Hf2Zr3Se10 (R-3m)

This crystal was modelled from Hf2Zr3O10 (R-3m; itself made from ZrO2 by substitution) by replacing O by Se.

The geometry is from PBE (VASP, 520 eV cutoff) under symmetry constraints. Values from the machine-learned potential MACE-MPA-0 and r2SCAN (VASP) follow a separate relaxation.

Computing times, on virtual CPUs of a shared server
Method | k-points | One run
PBE (VASP) | 8×8×8 | 2.8 min on 12 CPUs
r2SCAN (VASP) | 8×8×8 | 11 min on 16 CPUs
MACE-MPA-0 | n/a | under 1 s on 1 CPU
One run is the wall time to compute the 15-atom cell from scratch, at fixed geometry with those k-points, plus any analysis of its bands, orbitals and charges, which differs between methods.

The cell's proportions changed by 34% as it relaxed. The density of states is a broadened average over interpolated bands, and can be 20% or more from the value at the Fermi level itself.

The crystal is trigonal, R-3m (No. 166, hexagonal axes), with a = 5.021 Å, c = 46.013 Å. Its sites are Se 6c (0, 0, 0.0588), 6c (0, 0, 0.3421), 6c (0, 0, 0.2589), 6c (0, 0, 0.4578), 6c (0, 0, 0.1415); Zr 3a (0, 0, 0), 6c (0, 0, 0.1999); Hf 6c (0, 0, 0.4000).

Method | Formation energy (eV/atom) | Volume per atom (Å³) | Bulk modulus (GPa) | Density of states within 0.4 eV of E_F (states/eV per atom)
PBE | −1.020 | 22.33 | n/a | 0.33
MACE-MPA-0 | −1.093 | 22.04 | 84 | n/a
r2SCAN | n/a | 22.28 | n/a | 0.24

It has no band gap in PBE, and the states at the Fermi level are mainly Zr d and Se p.

At 0 K, MACE-MPA-0 finds no imaginary vibration in a supercell of 60 atoms.